Relaxed structures: C3H5N3O8

In C3H5N3O8, every N atom was replaced by P, As, Sb or Bi. Each began in the structure of C3H5N3O8, and the atoms and the lattice relaxed within its symmetry.

C3H5N3O8 (Cmc21), relaxed in r2SCAN+D3(BJ) (VASP):
{"group": "Cmc2_1", "cell": {"a": 13.929, "b": 9.358, "c": 5.675}, "sites": [["C", "4a", 0, 0.2715, 0.9316], ["C", "8b", 0.0878, 0.1978, 0.8289], ["H", "4a", 0, 0.3866, 0.9039], ["H", "8b", 0.0869, 0.2084, 0.638], ["H", "8b", 0.089, 0.0853, 0.877], ["N", "4a", 0, 0.25, 0.1957], ["N", "8b", 0.2117, 0.3755, 0.8082], ["O", "4a", 0, 0.1258, 0.2688], ["O", "4a", 0, 0.3562, 0.3225], ["O", "8b", 0.1587, 0.434, 0.6695], ["O", "8b", 0.1772, 0.2501, 0.9222], ["O", "8b", 0.2079, 0.0938, 0.3702]]}

C3H5N3O8 (Cmc21), relaxed in HSE06+D3(BJ) (our DFT code):
{"group": "Cmc2_1", "cell": {"a": 14.049, "b": 9.568, "c": 5.869}, "sites": [["C", "4a", 0, 0.2688, 0.9304], ["C", "8b", 0.0874, 0.1997, 0.8287], ["H", "4a", 0, 0.3814, 0.9062], ["H", "8b", 0.086, 0.212, 0.6446], ["H", "8b", 0.0893, 0.089, 0.8706], ["N", "4a", 0, 0.2464, 0.1843], ["N", "8b", 0.2089, 0.3714, 0.8148], ["O", "4a", 0, 0.1267, 0.2523], ["O", "4a", 0, 0.3483, 0.3051], ["O", "8b", 0.1584, 0.4286, 0.6807], ["O", "8b", 0.1746, 0.2511, 0.9194], ["O", "8b", 0.2131, 0.0987, 0.3773]]}

C3H5P3O8 (Cmc21), relaxed in r2SCAN+D3(BJ) (VASP):
{"group": "Cmc2_1", "cell": {"a": 16.677, "b": 8.899, "c": 5.054}, "sites": [["C", "4a", 0, 0.2679, 0.1506], ["C", "8b", 0.0814, 0.2033, 0.2275], ["H", "4a", 0, 0.3875, 0.1971], ["H", "8b", 0.0873, 0.083, 0.1996], ["H", "8b", 0.1018, 0.2352, 0.4222], ["O", "4a", 0, 0.1064, 0.6901], ["O", "4a", 0, 0.3989, 0.6543], ["O", "8b", 0.1365, 0.272, 0.032], ["O", "8b", 0.1639, 0.4861, 0.329], ["O", "8b", 0.2198, 0.1248, 0.5536], ["P", "4a", 0, 0.2579, 0.7998], ["P", "8b", 0.1951, 0.407, 0.0649]]}

C3H5P3O8 (Cmc21), relaxed in HSE06+D3(BJ) (our DFT code):
{"group": "Cmc2_1", "cell": {"a": 16.65, "b": 8.974, "c": 5.07}, "sites": [["C", "4a", 0, 0.2705, 0.1478], ["C", "8b", 0.0814, 0.2064, 0.2233], ["H", "4a", 0, 0.3889, 0.1929], ["H", "8b", 0.0866, 0.0872, 0.1938], ["H", "8b", 0.1007, 0.2349, 0.4196], ["O", "4a", 0, 0.1084, 0.692], ["O", "4a", 0, 0.3981, 0.6516], ["O", "8b", 0.1364, 0.2745, 0.0351], ["O", "8b", 0.1638, 0.4858, 0.3337], ["O", "8b", 0.2199, 0.1231, 0.5586], ["P", "4a", 0, 0.259, 0.7983], ["P", "8b", 0.195, 0.4085, 0.0694]]}

C3H5P3O8 (Cmc21), relaxed in LDA (CP2K):
{"group": "Cmc2_1", "cell": {"a": 16.337, "b": 8.851, "c": 5.045}, "sites": [["C", "4a", 0, 0.2687, 0.1482], ["C", "8b", 0.0819, 0.2016, 0.2227], ["H", "4a", 0, 0.3905, 0.1964], ["H", "8b", 0.086, 0.0789, 0.1931], ["H", "8b", 0.1028, 0.2293, 0.4224], ["O", "4a", 0, 0.1054, 0.6887], ["O", "4a", 0, 0.401, 0.6498], ["O", "8b", 0.1391, 0.2683, 0.0322], ["O", "8b", 0.1612, 0.4827, 0.337], ["O", "8b", 0.2161, 0.1166, 0.5573], ["P", "4a", 0, 0.2589, 0.7968], ["P", "8b", 0.1962, 0.4085, 0.07]]}

C3H5As3O8 (Cmc21), relaxed in r2SCAN+D3(BJ) (VASP):
{"group": "Cmc2_1", "cell": {"a": 17.312, "b": 9.048, "c": 5.406}, "sites": [["As", "4a", 0, 0.2581, 0.7993], ["As", "8b", 0.1964, 0.398, 0.0738], ["C", "4a", 0, 0.2682, 0.1585], ["C", "8b", 0.0773, 0.2014, 0.2272], ["H", "4a", 0, 0.3874, 0.1933], ["H", "8b", 0.0792, 0.0816, 0.2141], ["H", "8b", 0.0978, 0.2379, 0.4061], ["O", "4a", 0, 0.0966, 0.6653], ["O", "4a", 0, 0.4081, 0.6326], ["O", "8b", 0.1311, 0.2548, 0.0332], ["O", "8b", 0.1609, 0.4799, 0.3449], ["O", "8b", 0.2131, 0.1447, 0.5509]]}

C3H5As3O8 (Cmc21), relaxed in HSE06+D3(BJ) (our DFT code):
{"group": "Cmc2_1", "cell": {"a": 17.302, "b": 9.044, "c": 5.408}, "sites": [["As", "4a", 0, 0.2577, 0.7994], ["As", "8b", 0.1963, 0.3986, 0.0743], ["C", "4a", 0, 0.2705, 0.1545], ["C", "8b", 0.0773, 0.2048, 0.2247], ["H", "4a", 0, 0.3895, 0.1881], ["H", "8b", 0.0789, 0.0851, 0.2136], ["H", "8b", 0.0966, 0.2408, 0.4047], ["O", "4a", 0, 0.0973, 0.6706], ["O", "4a", 0, 0.4056, 0.6338], ["O", "8b", 0.1306, 0.2577, 0.0358], ["O", "8b", 0.1624, 0.4822, 0.3427], ["O", "8b", 0.2144, 0.1454, 0.5558]]}

C3H5As3O8 (Cmc21), relaxed in LDA (CP2K):
{"group": "Cmc2_1", "cell": {"a": 16.902, "b": 8.986, "c": 5.361}, "sites": [["As", "4a", 0, 0.2614, 0.7958], ["As", "8b", 0.197, 0.4006, 0.0815], ["C", "4a", 0, 0.2686, 0.1587], ["C", "8b", 0.0779, 0.1972, 0.2203], ["H", "4a", 0, 0.3898, 0.1984], ["H", "8b", 0.0768, 0.0751, 0.1996], ["H", "8b", 0.0994, 0.2249, 0.4071], ["O", "4a", 0, 0.0973, 0.6673], ["O", "4a", 0, 0.4112, 0.6269], ["O", "8b", 0.1337, 0.2498, 0.0322], ["O", "8b", 0.1561, 0.4724, 0.3595], ["O", "8b", 0.2101, 0.1333, 0.551]]}

C3H5Sb3O8 (Cmc21), unstable to distortion according to a learned potential, relaxed in LDA (CP2K):
{"group": "Cmc2_1", "cell": {"a": 16.085, "b": 8.328, "c": 5.828}, "sites": [["C", "4a", 0, 0.1967, 0.3832], ["C", "8b", 0.0791, 0.1359, 0.2775], ["H", "4a", 0, 0.3272, 0.357], ["H", "8b", 0.0774, 0.0061, 0.2443], ["H", "8b", 0.1303, 0.1641, 0.3965], ["O", "4a", 0, 0.1618, 0.6211], ["O", "4a", 0, 0.4934, 0.0781], ["O", "8b", 0.0948, 0.2169, 0.064], ["O", "8b", 0.13, 0.4403, 0.7795], ["O", "8b", 0.2406, 0.3008, 0.3724], ["Sb", "4a", 0, 0.3536, 0.8256], ["Sb", "8b", 0.1959, 0.3699, 0.0581]]}
